Relaxed structures: SnGeP2

In SnGeP2, every Sn atom was replaced by Cu, Zn or Pb. Each began in the structure of SnGeP2, and the atoms and the lattice relaxed within its symmetry.

SnGeP2 (I-42d), unstable to distortion according to a learned potential, relaxed in PBEsol (GPAW) (doubtful):
{"group": "I-42d", "cell": {"a": 6.603, "c": 7.904}, "sites": [["Ge", "4a", 0, 0, 0], ["P", "8d", 0.2058, 0.75, 0.125], ["Sn", "4b", 0, 0, 0.5]]}

ZnGeP2 (I-42d), held on the lattice of SnGeP2, relaxed in PBEsol (GPAW):
{"group": "I-42d", "cell": {"a": 6.604, "c": 7.903}, "sites": [["Ge", "4a", 0, 0, 0], ["P", "8d", 0.228, 0.75, 0.125], ["Zn", "4b", 0, 0, 0.5]]}
